Relaxed structures: CoNi2CuSn4

Shear strain was applied to CoNi2CuSn4 between [0001] and [11-20]. The strain is the decrease of the right angle between them, in hundredths of a radian. Only the atoms relaxed in the strained cells.

CoNi2CuSn4 (P3m1), relaxed in HSE06 (our DFT code):
{"group": "P3m1", "cell": {"a": 3.963, "c": 10.132}, "sites": [["Co", "1a", 0, 0, 0.7514], ["Cu", "1a", 0, 0, 0.5], ["Ni", "1a", 0, 0, 0.2485], ["Ni", "1a", 0, 0, 0], ["Sn", "1b", "1/3", "2/3", 0.1217], ["Sn", "1b", "1/3", "2/3", 0.6412], ["Sn", "1c", "2/3", "1/3", 0.3624], ["Sn", "1c", "2/3", "1/3", 0.8748]]}

CoNi2CuSn4 (P3m1), relaxed in LDA (SIESTA):
{"group": "P3m1", "cell": {"a": 3.923, "c": 9.895}, "sites": [["Co", "1a", 0, 0, 0.7513], ["Cu", "1a", 0, 0, 0.4998], ["Ni", "1a", 0, 0, 0], ["Ni", "1a", 0, 0, 0.2489], ["Sn", "1b", "1/3", "2/3", 0.1229], ["Sn", "1b", "1/3", "2/3", 0.6366], ["Sn", "1c", "2/3", "1/3", 0.3659], ["Sn", "1c", "2/3", "1/3", 0.8746]]}

CoNi2CuSn4 (P3m1), +1.12% shear strain between [0001] and [11-20], relaxed in r2SCAN (our DFT code):
8
Lattice="0.0112 1.9901 -3.447 0.0112 1.9901 3.447 10.0778 0.0563 0" pbc="T T T"
Sn 3.688 2.005 -1.15
Sn 8.821 2.039 -1.149
Cu 5.039 0.029 0
Co 7.571 0.045 0
Ni 2.53 3.992 0
Ni 10.098 4.035 0
Sn 1.246 1.995 1.149
Sn 6.446 2.034 1.149

CoNi2CuSn4 (P3m1), +1.12% shear strain between [0001] and [11-20], relaxed in PBEsol (our DFT code):
8
Lattice="0.0111 1.9809 -3.431 0.0111 1.9809 3.431 10.0152 0.0561 0" pbc="T T T"
Sn 3.674 1.997 -1.144
Sn 8.765 2.029 -1.144
Cu 5.009 0.029 0
Co 7.523 0.044 0
Ni 2.515 3.974 0
Ni 10.035 4.017 0
Sn 1.239 1.986 1.144
Sn 6.397 2.023 1.144

CoNi2CuSn4 (P3m1), +1.12% shear strain between [0001] and [11-20], relaxed in HSE06 (our DFT code):
8
Lattice="0.0112 1.9814 -3.4318 0.0112 1.9814 3.4318 10.1322 0.0561 0" pbc="T T T"
Sn 3.683 1.995 -1.144
Sn 8.875 2.03 -1.144
Cu 5.066 0.028 0
Co 7.613 0.045 0
Ni 0.022 3.962 0
Ni 2.54 3.974 0
Sn 1.244 1.987 1.144
Sn 6.509 2.025 1.144

CoNi2CuSn4 (P3m1), +1.12% shear strain between [0001] and [11-20], relaxed in LDA (SIESTA):
8
Lattice="0.011 1.9615 -3.3974 0.011 1.9615 3.3974 9.8931 0.0555 0" pbc="T T T"
Sn 3.63 1.978 -1.133
Sn 8.663 2.009 -1.133
Cu 4.944 0.029 0
Co 7.432 0.043 0
Ni 0.022 3.922 0
Ni 2.484 3.935 0
Sn 1.227 1.967 1.133
Sn 6.309 2.002 1.133

CoNi2CuSn4 (P3m1), +2.25% shear strain between [0001] and [11-20], relaxed in r2SCAN (our DFT code):
8
Lattice="0.0224 1.9901 -3.447 0.0224 1.9901 3.447 10.0778 0.1132 0" pbc="T T T"
Sn 3.698 2.02 -1.151
Sn 8.832 2.088 -1.149
Cu 5.039 0.058 0
Co 7.571 0.091 0.001
Ni 2.553 4.003 -0.001
Ni 10.121 4.091 0
Sn 1.258 2.001 1.15
Sn 6.458 2.078 1.151

CoNi2CuSn4 (P3m1), +2.25% shear strain between [0001] and [11-20], relaxed in PBEsol (our DFT code):
8
Lattice="0.0223 1.9809 -3.431 0.0223 1.9809 3.431 10.0152 0.1127 0" pbc="T T T"
Sn 3.685 2.013 -1.145
Sn 8.776 2.078 -1.144
Cu 5.009 0.058 0
Co 7.523 0.089 0.001
Ni 2.538 3.986 -0.001
Ni 10.058 4.072 0
Sn 1.25 1.991 1.144
Sn 6.409 2.067 1.145

CoNi2CuSn4 (P3m1), +2.25% shear strain between [0001] and [11-20], relaxed in HSE06 (our DFT code):
8
Lattice="0.0225 1.9814 -3.4318 0.0225 1.9814 3.4318 10.1322 0.1127 0" pbc="T T T"
Sn 3.694 2.01 -1.146
Sn 8.886 2.079 -1.144
Cu 5.066 0.057 0
Co 7.613 0.09 0.001
Ni 0.045 3.961 0
Ni 2.563 3.986 -0.001
Sn 1.256 1.993 1.145
Sn 6.521 2.07 1.146

CoNi2CuSn4 (P3m1), +2.25% shear strain between [0001] and [11-20], relaxed in LDA (SIESTA):
8
Lattice="0.022 1.9615 -3.3974 0.022 1.9615 3.3974 9.8931 0.1116 0" pbc="T T T"
Sn 3.641 1.995 -1.134
Sn 8.674 2.058 -1.133
Cu 4.944 0.057 0
Co 7.432 0.088 0
Ni 0.044 3.922 0
Ni 2.506 3.947 0
Sn 1.238 1.973 1.133
Sn 6.321 2.044 1.133

CoNi2CuSn4 (P3m1), +3.38% shear strain between [0001] and [11-20], relaxed in r2SCAN (our DFT code):
8
Lattice="0.0337 1.9901 -3.447 0.0337 1.9901 3.447 10.0778 0.17 0" pbc="T T T"
Sn 3.708 2.035 -1.154
Sn 8.843 2.137 -1.149
Cu 5.039 0.087 -0.001
Co 7.57 0.137 0.002
Ni 2.575 4.014 -0.002
Ni 10.144 4.147 0.001
Sn 1.269 2.006 1.15
Sn 6.471 2.123 1.153

CoNi2CuSn4 (P3m1), +3.38% shear strain between [0001] and [11-20], relaxed in PBEsol (our DFT code):
8
Lattice="0.0335 1.9809 -3.431 0.0335 1.9809 3.431 10.0152 0.1693 0" pbc="T T T"
Sn 3.695 2.029 -1.148
Sn 8.787 2.127 -1.144
Cu 5.008 0.087 -0.001
Co 7.523 0.134 0.002
Ni 2.56 3.997 -0.002
Ni 10.08 4.128 0.001
Sn 1.262 1.997 1.145
Sn 6.421 2.11 1.147

CoNi2CuSn4 (P3m1), +3.38% shear strain between [0001] and [11-20], relaxed in HSE06 (our DFT code):
8
Lattice="0.0339 1.9814 -3.4318 0.0339 1.9814 3.4318 10.1322 0.1693 0" pbc="T T T"
Sn 3.704 2.024 -1.148
Sn 8.897 2.128 -1.145
Cu 5.066 0.086 -0.001
Co 7.613 0.136 0.002
Ni 0.068 3.96 0.001
Ni 2.585 3.997 -0.002
Sn 1.267 1.998 1.145
Sn 6.534 2.115 1.147

CoNi2CuSn4 (P3m1), +3.38% shear strain between [0001] and [11-20], relaxed in LDA (SIESTA):
8
Lattice="0.0331 1.9615 -3.3974 0.0331 1.9615 3.3974 9.8931 0.1676 0" pbc="T T T"
Sn 3.651 2.011 -1.135
Sn 8.685 2.106 -1.133
Cu 4.944 0.085 0
Co 7.432 0.132 0.001
Ni 0.067 3.921 0
Ni 2.528 3.959 -0.001
Sn 1.249 1.978 1.134
Sn 6.333 2.086 1.135
